Computed properties of SrCaGa8 (Cmmm)

This crystal was derived from SrGa4 (I4/mmm) by replacing 50% of the Sr by Ca in an ordered pattern.

Method
The geometry is from PBEsol (VASP, 450 eV cutoff) under symmetry constraints. Values from the machine-learned potential PET-OMAD-S follow a separate relaxation.

Computing times, on virtual CPUs of a shared server
Method | k-points | One run
PBEsol (VASP) | 6×6×5 | 4.7 min on 1 CPU
PET-OMAD-S | n/a | under 1 s on 1 CPU
One run is the wall time to compute the 10-atom cell from scratch, at fixed geometry with those k-points, plus any analysis of its bands, orbitals and charges, which differs between methods.

PBEsol: This metal's shear constants change too much with the k-mesh or smearing to give. The thermal expansion is from quasi-harmonic theory to first order, for the perfect crystal. Against 85 measured crystals, PBEsol's mean coefficient was typically 8% off in insulators and 12% in metals, mostly too low, and one time in ten a quarter off or more. The phonons were computed in supercells, with k-meshes of their own and a smearing of 0.3 eV. The heat capacity is that of harmonic phonons and any free electrons at the static lattice, with the work of expansion. Against 97 measured crystals, PBEsol's heat capacity was typically 1.5% off, and one time in ten 5% or more.

Structure
The crystal is orthorhombic (Cmmm). Its primitive cell in extended XYZ format, in Å:
10
Lattice="-2.1743 -2.1743 -5.2989 2.1743 2.1743 -5.2989 4.3577 -4.3577 0" pbc="T T T"
Ga 0 0 -4.069
Ga 2.179 -2.179 -9.365
Ga 2.188 -4.362 -2.649
Ga 2.17 0.004 -2.649
Ga 4.362 -2.188 -2.649
Ga -0.004 -2.17 -2.649
Ga 2.179 -2.179 -1.232
Ga 0 0 -6.529
Ca 0 0 0
Sr 2.179 -2.179 -5.299

Properties
Formation energy (eV/atom): PBEsol gives −0.419, PET-OMAD-S gives −0.412
Volume per atom (Å³): PBEsol gives 20.08, PET-OMAD-S gives 20.08
Mean linear thermal expansion coefficient at 300 K (10⁻⁶/K): PBEsol gives 19.1
Heat capacity at constant pressure at 300 K (J/(K·mol of atoms)): PBEsol gives 24.9

It has no band gap in PBEsol. PBE in the program GPAW disagrees on the volume per atom, giving 21.54 Å³.

Stability
At 0 K, PBEsol finds no imaginary vibration at the zone centre, though PET-OMAD-S finds a vibration that is very soft or unstable.